Relaxed structures: Rh3Co7

Biaxial strain was applied to Rh3Co7 in the (0001) plane. Positive strain is tensile. The atoms and the rest of the lattice relaxed, so that the only stress is the imposed one.

Rh3Co7 (P3m1), spin-polarized, relaxed in PBEsol (VASP):
{"group": "P3m1", "cell": {"a": 2.564, "c": 20.238}, "sites": [["Co", "1b", "1/3", "2/3", 0.2559], ["Co", "1b", "1/3", "2/3", 0.4468], ["Co", "1b", "1/3", "2/3", 0.6374], ["Co", "1c", "2/3", "1/3", 0.1614], ["Co", "1c", "2/3", "1/3", 0.352], ["Co", "1c", "2/3", "1/3", 0.5429], ["Co", "1c", "2/3", "1/3", 0.9542], ["Rh", "1b", "1/3", "2/3", 0.0572], ["Rh", "1b", "1/3", "2/3", 0.852], ["Rh", "1c", "2/3", "1/3", 0.7401]]}

Rh3Co7 (P3m1), -2% biaxial strain in the (0001) plane, spin-polarized, relaxed in PBEsol (VASP):
{"group": "P3m1", "cell": {"a": 2.513, "c": 20.487}, "sites": [["Co", "1b", "1/3", "2/3", 0.256], ["Co", "1b", "1/3", "2/3", 0.4467], ["Co", "1b", "1/3", "2/3", 0.6372], ["Co", "1c", "2/3", "1/3", 0.1615], ["Co", "1c", "2/3", "1/3", 0.352], ["Co", "1c", "2/3", "1/3", 0.5428], ["Co", "1c", "2/3", "1/3", 0.9543], ["Rh", "1b", "1/3", "2/3", 0.0573], ["Rh", "1b", "1/3", "2/3", 0.8521], ["Rh", "1c", "2/3", "1/3", 0.7401]]}

Rh3Co7 (P3m1), -1% biaxial strain in the (0001) plane, spin-polarized, relaxed in PBEsol (VASP):
{"group": "P3m1", "cell": {"a": 2.538, "c": 20.362}, "sites": [["Co", "1b", "1/3", "2/3", 0.256], ["Co", "1b", "1/3", "2/3", 0.4468], ["Co", "1b", "1/3", "2/3", 0.6373], ["Co", "1c", "2/3", "1/3", 0.1614], ["Co", "1c", "2/3", "1/3", 0.352], ["Co", "1c", "2/3", "1/3", 0.5429], ["Co", "1c", "2/3", "1/3", 0.9543], ["Rh", "1b", "1/3", "2/3", 0.0573], ["Rh", "1b", "1/3", "2/3", 0.8521], ["Rh", "1c", "2/3", "1/3", 0.7401]]}

Rh3Co7 (P3m1), +1% biaxial strain in the (0001) plane, spin-polarized, relaxed in PBEsol (VASP):
{"group": "P3m1", "cell": {"a": 2.59, "c": 20.114}, "sites": [["Co", "1b", "1/3", "2/3", 0.2559], ["Co", "1b", "1/3", "2/3", 0.4468], ["Co", "1b", "1/3", "2/3", 0.6374], ["Co", "1c", "2/3", "1/3", 0.1613], ["Co", "1c", "2/3", "1/3", 0.352], ["Co", "1c", "2/3", "1/3", 0.543], ["Co", "1c", "2/3", "1/3", 0.9542], ["Rh", "1b", "1/3", "2/3", 0.0572], ["Rh", "1b", "1/3", "2/3", 0.852], ["Rh", "1c", "2/3", "1/3", 0.7401]]}

Rh3Co7 (P3m1), +2% biaxial strain in the (0001) plane, spin-polarized, relaxed in PBEsol (VASP):
{"group": "P3m1", "cell": {"a": 2.615, "c": 19.988}, "sites": [["Co", "1b", "1/3", "2/3", 0.2559], ["Co", "1b", "1/3", "2/3", 0.4469], ["Co", "1b", "1/3", "2/3", 0.6374], ["Co", "1c", "2/3", "1/3", 0.1613], ["Co", "1c", "2/3", "1/3", 0.3519], ["Co", "1c", "2/3", "1/3", 0.543], ["Co", "1c", "2/3", "1/3", 0.9542], ["Rh", "1b", "1/3", "2/3", 0.0572], ["Rh", "1b", "1/3", "2/3", 0.852], ["Rh", "1c", "2/3", "1/3", 0.7401]]}

Rh3Co7 (P3m1), +2% biaxial strain in the (0001) plane, other dimensions held, spin-polarized, relaxed in PBEsol (VASP):
{"group": "P3m1", "cell": {"a": 2.615, "c": 20.238}, "sites": [["Co", "1b", "1/3", "2/3", 0.2557], ["Co", "1b", "1/3", "2/3", 0.4469], ["Co", "1b", "1/3", "2/3", 0.6377], ["Co", "1c", "2/3", "1/3", 0.1611], ["Co", "1c", "2/3", "1/3", 0.352], ["Co", "1c", "2/3", "1/3", 0.5432], ["Co", "1c", "2/3", "1/3", 0.9541], ["Rh", "1b", "1/3", "2/3", 0.0571], ["Rh", "1b", "1/3", "2/3", 0.852], ["Rh", "1c", "2/3", "1/3", 0.7403]]}
